Crystal record: Ti2Mo2Co5Ni (P4/mmm)

Ti2Mo2Co5Ni was built from Ti2Nb2Co5Ni (P4/mmm; itself made from Ti4Co5Ni by substitution) by replacing Nb by Mo.

The geometry is from PBE (VASP, 450 eV cutoff) under symmetry constraints. Values from the machine-learned potential SevenNet-0 follow a separate relaxation.

Computing times, on virtual CPUs of a shared server
Method | k-points | One run
PBE (VASP) | 10×10×2 | 2.6 min on 8 CPUs
SevenNet-0 | n/a | under 1 s on 1 CPU
One run is the wall time to compute the 10-atom cell from scratch, at fixed geometry with those k-points, plus any analysis of its bands, orbitals and charges, which differs between methods.

A machine-learned potential finds that this structure, once disturbed, distorts and gains at least 47 meV per atom. The density of states is a broadened average over interpolated bands, and can be 20% or more from the value at the Fermi level itself. The spins were started parallel, and another order may lie lower.

The crystal is tetragonal (P4/mmm). Its primitive cell in fractional coordinates:
a, b, c = 3.004, 3.004, 14.223 Å; α, β, γ = 90°, 90°, 90°
Ti 0.5 0.5 0.3957
Ti 0.5 0.5 0.6043
Co 0 0 0.9122
Co 0 0 0.0878
Co 0 0 0.2943
Co 0 0 0.5
Co 0 0 0.7057
Ni 0.5 0.5 0
Mo 0.5 0.5 0.1844
Mo 0.5 0.5 0.8156

At 0 K, SevenNet-0 finds it unstable against strain.

Method | Formation energy (eV/atom) | Spin moment per atom (μB) | Volume per atom (Å³) | Density of states at E_F (states/eV per atom)
PBE | −0.069 | 0.62 | 12.83 | 1.00
SevenNet-0 | −0.146 | n/a | 12.64 | n/a

It has no band gap in PBE.